Relaxed structures: Mg2VO3

One point defect at a time was put into Mg2VO3: O vacancy (site 2 of 2); Mg vacancy; V vacancy. The perfect cell has 48 atoms. Its lattice was held, and the atoms relaxed.

Mg2VO3 (Immm), spin-polarized, relaxed in r2SCAN+rVV10:
{"group": "Immm", "cell": {"a": 2.951, "b": 4.24, "c": 9.041}, "sites": [["Mg", "4i", 0, 0, 0.3339], ["O", "2d", 0, 0.5, 0], ["O", "4j", 0, 0.5, 0.3267], ["V", "2a", 0, 0, 0]]}

A neutral O vacancy (site 2 of 2) in Mg2VO3 (Immm), 48-atom cell, spin-polarized, relaxed in r2SCAN:
{"group": "C2", "cell": {"a": 13.093, "b": 9.061, "c": 9.844, "beta": 128.65}, "sites": [["Mg", "4c", 0.0616, 0.4786, 0.1873], ["Mg", "4c", 0.0626, 0.147, 0.1877], ["Mg", "4c", 0.0627, 0.6455, 0.6879], ["Mg", "4c", 0.0633, 0.9781, 0.69], ["Mg", "4c", 0.1871, 0.4785, 0.5624], ["Mg", "4c", 0.1876, 0.6463, 0.0625], ["Mg", "4c", 0.1883, 0.9785, 0.0635], ["Mg", "4c", 0.1897, 0.1486, 0.5633], ["O", "2a", 0, 0.3126, 0], ["O", "2a", 0, 0.6392, 0], ["O", "2a", 0, 0.9865, 0], ["O", "2b", 0, 0.4856, 0.5], ["O", "2b", 0, 0.8141, 0.5], ["O", "4c", 0.1245, 0.4833, 0.8732], ["O", "4c", 0.1245, 0.6402, 0.3749], ["O", "4c", 0.1251, 0.8123, 0.875], ["O", "4c", 0.1252, 0.986, 0.375], ["O", "4c", 0.1252, 0.3142, 0.3735], ["O", "4c", 0.1252, 0.1399, 0.8753], ["O", "4c", 0.2486, 0.8139, 0.2479], ["O", "4c", 0.2497, 0.6396, 0.7495], ["O", "4c", 0.2499, 0.4863, 0.2498], ["V", "4c", 0.0589, 0.3052, 0.6767], ["V", "4c", 0.062, 0.813, 0.1867], ["V", "4c", 0.1874, 0.8135, 0.5631], ["V", "4c", 0.1875, 0.3126, 0.0628]]}

A neutral O vacancy (site 2 of 2) in Mg2VO3 (Immm), 48-atom cell, spin-polarized, relaxed in PBEsol:
{"group": "C2", "cell": {"a": 13.004, "b": 9.073, "c": 9.744, "beta": 128.7}, "sites": [["Mg", "4c", 0.061, 0.4782, 0.1871], ["Mg", "4c", 0.0621, 0.1474, 0.1878], ["Mg", "4c", 0.0624, 0.6459, 0.6879], ["Mg", "4c", 0.0624, 0.9782, 0.6885], ["Mg", "4c", 0.1876, 0.4776, 0.5624], ["Mg", "4c", 0.188, 0.6472, 0.0628], ["Mg", "4c", 0.1886, 0.9782, 0.063], ["Mg", "4c", 0.1893, 0.1491, 0.563], ["O", "2a", 0, 0.3126, 0], ["O", "2a", 0, 0.6394, 0], ["O", "2a", 0, 0.9866, 0], ["O", "2b", 0, 0.4846, 0.5], ["O", "2b", 0, 0.8132, 0.5], ["O", "4c", 0.1246, 0.6422, 0.3751], ["O", "4c", 0.1247, 0.4815, 0.8737], ["O", "4c", 0.1249, 0.1426, 0.8744], ["O", "4c", 0.125, 0.3142, 0.3733], ["O", "4c", 0.125, 0.8126, 0.8745], ["O", "4c", 0.1254, 0.9836, 0.375], ["O", "4c", 0.2487, 0.814, 0.2477], ["O", "4c", 0.2496, 0.6392, 0.7494], ["O", "4c", 0.2497, 0.4863, 0.2499], ["V", "4c", 0.0571, 0.3045, 0.6712], ["V", "4c", 0.0613, 0.8132, 0.1842], ["V", "4c", 0.1885, 0.8133, 0.5665], ["V", "4c", 0.1889, 0.3128, 0.0672]]}

A neutral O vacancy (site 2 of 2) in Mg2VO3 (Immm), 48-atom cell, spin-polarized, relaxed in r2SCAN+rVV10:
{"group": "C2", "cell": {"a": 13.058, "b": 9.041, "c": 9.816, "beta": 128.65}, "sites": [["Mg", "4c", 0.0616, 0.4785, 0.1873], ["Mg", "4c", 0.0626, 0.147, 0.1877], ["Mg", "4c", 0.0626, 0.6455, 0.6878], ["Mg", "4c", 0.0632, 0.9781, 0.6898], ["Mg", "4c", 0.1871, 0.4785, 0.5624], ["Mg", "4c", 0.1876, 0.6463, 0.0624], ["Mg", "4c", 0.1883, 0.9786, 0.0635], ["Mg", "4c", 0.1898, 0.1486, 0.5633], ["O", "2a", 0, 0.3126, 0], ["O", "2a", 0, 0.6391, 0], ["O", "2a", 0, 0.9866, 0], ["O", "2b", 0, 0.4857, 0.5], ["O", "2b", 0, 0.8141, 0.5], ["O", "4c", 0.1244, 0.4834, 0.873], ["O", "4c", 0.1245, 0.6401, 0.3749], ["O", "4c", 0.1251, 0.8122, 0.875], ["O", "4c", 0.1251, 0.3142, 0.3735], ["O", "4c", 0.1252, 0.9861, 0.375], ["O", "4c", 0.1253, 0.1399, 0.8753], ["O", "4c", 0.2487, 0.8139, 0.2479], ["O", "4c", 0.2496, 0.6395, 0.7495], ["O", "4c", 0.2499, 0.4864, 0.2498], ["V", "4c", 0.0589, 0.3052, 0.6767], ["V", "4c", 0.062, 0.8131, 0.1867], ["V", "4c", 0.1874, 0.8135, 0.563], ["V", "4c", 0.1875, 0.3126, 0.0628]]}

A neutral Mg vacancy in Mg2VO3 (Immm), 48-atom cell, spin-polarized, relaxed in r2SCAN:
{"group": "C2", "cell": {"a": 13.093, "b": 9.061, "c": 9.844, "beta": 128.65}, "sites": [["Mg", "2a", 0, 0.3425, 0], ["Mg", "2b", 0, 0.1682, 0.5], ["Mg", "2b", 0, 0.834, 0.5], ["Mg", "4c", 0.1198, 0.6666, 0.3621], ["Mg", "4c", 0.1221, 0.1664, 0.8744], ["Mg", "4c", 0.1226, 0.8294, 0.8784], ["Mg", "4c", 0.1271, 0.3328, 0.3785], ["Mg", "4c", 0.2435, 0.8292, 0.2416], ["Mg", "4c", 0.2496, 0.6661, 0.7493], ["O", "4c", 0.061, 0.0005, 0.6856], ["O", "4c", 0.062, 0.33, 0.688], ["O", "4c", 0.0628, 0.1681, 0.187], ["O", "4c", 0.0629, 0.6719, 0.6895], ["O", "4c", 0.0649, 0.4899, 0.1981], ["O", "4c", 0.0658, 0.8431, 0.1976], ["O", "4c", 0.1862, 0.3292, 0.063], ["O", "4c", 0.1869, 0.8285, 0.5629], ["O", "4c", 0.1888, 0.9982, 0.0631], ["O", "4c", 0.1891, 0.1725, 0.5657], ["O", "4c", 0.1892, 0.501, 0.5642], ["O", "4c", 0.1994, 0.6677, 0.0647], ["V", "2a", 0, 0.9957, 0], ["V", "2b", 0, 0.5004, 0.5], ["V", "4c", 0.123, 0.5019, 0.8782], ["V", "4c", 0.1274, 0.0018, 0.3801], ["V", "4c", 0.2458, 0.5019, 0.245]]}

A neutral Mg vacancy in Mg2VO3 (Immm), 48-atom cell, spin-polarized, relaxed in PBEsol:
{"group": "C2", "cell": {"a": 13.004, "b": 9.073, "c": 9.744, "beta": 128.7}, "sites": [["Mg", "2a", 0, 0.3417, 0], ["Mg", "2b", 0, 0.167, 0.5], ["Mg", "2b", 0, 0.8344, 0.5], ["Mg", "4c", 0.1197, 0.6658, 0.3608], ["Mg", "4c", 0.1219, 0.1658, 0.874], ["Mg", "4c", 0.1222, 0.8298, 0.8782], ["Mg", "4c", 0.1273, 0.3332, 0.3788], ["Mg", "4c", 0.2435, 0.8301, 0.2417], ["Mg", "4c", 0.2492, 0.6654, 0.7488], ["O", "4c", 0.0618, 0.3314, 0.6874], ["O", "4c", 0.0623, 0, 0.6867], ["O", "4c", 0.0625, 0.67, 0.6889], ["O", "4c", 0.0635, 0.1682, 0.1884], ["O", "4c", 0.0652, 0.4905, 0.1959], ["O", "4c", 0.0658, 0.8434, 0.1974], ["O", "4c", 0.1868, 0.8298, 0.5627], ["O", "4c", 0.1869, 0.3294, 0.0634], ["O", "4c", 0.1877, 0.5011, 0.5632], ["O", "4c", 0.1884, 0.9989, 0.0627], ["O", "4c", 0.1895, 0.1718, 0.567], ["O", "4c", 0.1985, 0.667, 0.0654], ["V", "2a", 0, 0.9972, 0], ["V", "2b", 0, 0.5001, 0.5], ["V", "4c", 0.1235, 0.5016, 0.8802], ["V", "4c", 0.1275, 0.0019, 0.3803], ["V", "4c", 0.245, 0.5019, 0.2432]]}

A neutral Mg vacancy in Mg2VO3 (Immm), 48-atom cell, spin-polarized, relaxed in r2SCAN+rVV10:
{"group": "C2", "cell": {"a": 13.058, "b": 9.041, "c": 9.816, "beta": 128.65}, "sites": [["Mg", "2a", 0, 0.3426, 0], ["Mg", "2b", 0, 0.1681, 0.5], ["Mg", "2b", 0, 0.834, 0.5], ["Mg", "4c", 0.1198, 0.6666, 0.362], ["Mg", "4c", 0.1221, 0.1664, 0.8744], ["Mg", "4c", 0.1226, 0.8296, 0.8783], ["Mg", "4c", 0.1271, 0.3328, 0.3785], ["Mg", "4c", 0.2435, 0.8291, 0.2416], ["Mg", "4c", 0.2496, 0.6661, 0.7492], ["O", "4c", 0.061, 0.0005, 0.6858], ["O", "4c", 0.0621, 0.33, 0.6882], ["O", "4c", 0.0628, 0.1682, 0.1868], ["O", "4c", 0.0629, 0.6719, 0.6893], ["O", "4c", 0.0645, 0.4902, 0.1976], ["O", "4c", 0.0656, 0.8426, 0.1969], ["O", "4c", 0.1864, 0.3292, 0.0631], ["O", "4c", 0.1869, 0.8282, 0.5626], ["O", "4c", 0.1887, 0.9984, 0.063], ["O", "4c", 0.189, 0.1726, 0.5657], ["O", "4c", 0.1891, 0.5009, 0.5642], ["O", "4c", 0.199, 0.6679, 0.0644], ["V", "2a", 0, 0.9957, 0], ["V", "2b", 0, 0.5004, 0.5], ["V", "4c", 0.123, 0.502, 0.8783], ["V", "4c", 0.1273, 0.0018, 0.38], ["V", "4c", 0.2459, 0.5019, 0.2452]]}

A neutral V vacancy in Mg2VO3 (Immm), 48-atom cell, spin-polarized, relaxed in r2SCAN:
{"group": "C2/m", "cell": {"a": 13.093, "b": 9.061, "c": 9.844, "beta": 128.65}, "sites": [["Mg", "4g", 0, 0.3224, 0], ["Mg", "4h", 0, 0.1674, 0.5], ["Mg", "8j", 0.1213, 0.1621, 0.8768], ["Mg", "8j", 0.1264, 0.3343, 0.3776], ["Mg", "8j", 0.2436, 0.1622, 0.2427], ["O", "4i", 0.0612, 0.5, 0.1869], ["O", "4i", 0.0619, 0, 0.6876], ["O", "4i", 0.1891, 0.5, 0.5637], ["O", "4i", 0.2019, 0, 0.0661], ["O", "8j", 0.0636, 0.3296, 0.6894], ["O", "8j", 0.0677, 0.1744, 0.2012], ["O", "8j", 0.1842, 0.3281, 0.059], ["O", "8j", 0.1858, 0.1684, 0.5611], ["V", "2d", 0, 0.5, 0.5], ["V", "4i", 0.1219, 0.5, 0.8746], ["V", "4i", 0.1228, 0, 0.3695], ["V", "4i", 0.2479, 0.5, 0.2462]]}

A neutral V vacancy in Mg2VO3 (Immm), 48-atom cell, spin-polarized, relaxed in PBEsol (doubtful):
{"group": "C2/m", "cell": {"a": 13.004, "b": 9.073, "c": 9.744, "beta": 128.7}, "sites": [["Mg", "4g", 0, 0.3226, 0], ["Mg", "4h", 0, 0.168, 0.5], ["Mg", "8j", 0.1212, 0.1617, 0.8767], ["Mg", "8j", 0.1261, 0.3345, 0.377], ["Mg", "8j", 0.2432, 0.1609, 0.2428], ["O", "4i", 0.0626, 0, 0.6868], ["O", "4i", 0.0635, 0.5, 0.1864], ["O", "4i", 0.1882, 0.5, 0.5624], ["O", "4i", 0.2024, 0, 0.0662], ["O", "8j", 0.0634, 0.3314, 0.6888], ["O", "8j", 0.0674, 0.1733, 0.2018], ["O", "8j", 0.1857, 0.3288, 0.0609], ["O", "8j", 0.1867, 0.1691, 0.5642], ["V", "2d", 0, 0.5, 0.5], ["V", "4i", 0.1214, 0.5, 0.8761], ["V", "4i", 0.1251, 0, 0.3766], ["V", "4i", 0.2478, 0.5, 0.2456]]}

A neutral V vacancy in Mg2VO3 (Immm), 48-atom cell, spin-polarized, relaxed in r2SCAN+rVV10:
{"group": "C2/m", "cell": {"a": 13.058, "b": 9.041, "c": 9.816, "beta": 128.65}, "sites": [["Mg", "4g", 0, 0.3225, 0], ["Mg", "4h", 0, 0.1674, 0.5], ["Mg", "8j", 0.1213, 0.162, 0.8769], ["Mg", "8j", 0.1264, 0.3343, 0.3775], ["Mg", "8j", 0.2437, 0.1622, 0.2427], ["O", "4i", 0.0612, 0.5, 0.1867], ["O", "4i", 0.0618, 0, 0.6874], ["O", "4i", 0.189, 0.5, 0.5636], ["O", "4i", 0.2015, 0, 0.0661], ["O", "8j", 0.0637, 0.3294, 0.6895], ["O", "8j", 0.0676, 0.1742, 0.2009], ["O", "8j", 0.1844, 0.3281, 0.059], ["O", "8j", 0.1859, 0.1685, 0.5611], ["V", "2d", 0, 0.5, 0.5], ["V", "4i", 0.122, 0.5, 0.8747], ["V", "4i", 0.1228, 0, 0.3695], ["V", "4i", 0.2479, 0.5, 0.2461]]}
